Orthorhombic Cu2MnHfS4 from first principles

Cu2MnHfS4 was derived from Cu2MnZrS4 (I-42m) by replacing Zr by Hf.

We optimised the atoms and lattice with plane-wave PBEsol in our DFT code, keeping the symmetry. For comparison we relaxed it with the hybrid HSE06 (our DFT code).

Computing times, on virtual CPUs of a shared AMD EPYC server
Method | k-points | One run
PBEsol (our DFT code) | 4×4×3 | 91 s on 1 CPU
r2SCAN (our DFT code) | 4×4×3 | 58 s on 2 CPUs
mBEEF (VASP) | 4×4×3 | not given
HSE06 (our DFT code) | 3×3×2 | 70 s on 4 CPUs
HISS (our DFT code) | 3×3×2 | 74 s on 4 CPUs
PBEsol+DMFT (w2dynamics) | 8×8×8 | not given
One run is the wall time to compute the 16-atom cell from scratch, at fixed geometry with those k-points, plus any analysis of its bands, orbitals and charges, which differs between methods. Semilocal runs correct the energies, forces and stresses of HSE06 (our DFT code) and HISS (our DFT code) for a coarse k-mesh, and a single run's time leaves them out. DMFT's k-points and times are for primitive cells, which can have fewer atoms, and one run covers its bands and all the iterations of its loop.

To within 0.02 Å, the relaxed crystal has the higher symmetry I-42m. In a test of crystals so near a higher symmetry, about one in twenty had stopped over 1 meV per atom short of its minimum. The formation energy's elemental references include antiferromagnetic fcc Mn and the S8 molecule. The HSE06 k-mesh is coarse, which can put its gap about 0.1 eV off. Bulk Cu2MnHfS4 was computed with one antiparallel order, which can lower its symmetry. At its relaxed geometry under PBEsol, the parallel order ends about 25 meV per magnetic atom higher, and no other order was tried.

The crystal is orthorhombic (Fmm2). Its 16-atom cell in extended XYZ format, in Å:
16
Lattice="-2.6942 2.6942 5.3159 2.6942 -2.6942 5.3159 5.3971 5.3971 0" pbc="T T T"
S -1.372 1.372 6.728
S 1.375 1.375 3.905
S 1.372 -1.372 6.728
S 1.323 1.323 9.221
S 4.02 1.377 6.728
S 4.074 4.074 9.221
S 1.377 4.02 6.728
S 4.022 4.022 3.905
Mn 0 0 10.632
Mn 2.699 2.699 5.316
Cu 0.002 2.696 7.973
Cu 2.696 0.002 7.973
Cu 5.395 2.701 7.973
Cu 2.701 5.395 7.973
Hf 0 0 5.314
Hf 2.699 2.699 10.63

Band gap (eV): PBEsol gives 0.96, HSE06 gives 2.76
Formation energy (eV/atom): PBEsol gives −0.739, HSE06 gives −1.020
Volume per atom (Å³): PBEsol gives 19.32, HSE06 gives 20.82
Bulk modulus (GPa): PBEsol gives 80

In PBEsol the gap is indirect; the valence edge is mainly S p, Cu d and Mn d; the conduction edge is mainly Mn d and Hf d. Dynamical mean-field theory (PBEsol+DMFT in w2dynamics; U = 6 eV and J = 0.76 eV on Mn d; a static U of 3 eV on S p) describes the paramagnet at 600 K. Such results depend on U and J, and a gap is typically 0.6 eV off. The paramagnet is an insulator, whose states are 7% Mn d just below the gap and 4% just above. It has a gap of about 1.8 eV and unscreened d moments of up to 4.7 μB.

At 0 K, PBEsol finds no imaginary vibration at the zone centre, though the machine-learned potential SevenNet-0+D3(BJ) finds it unstable against strain.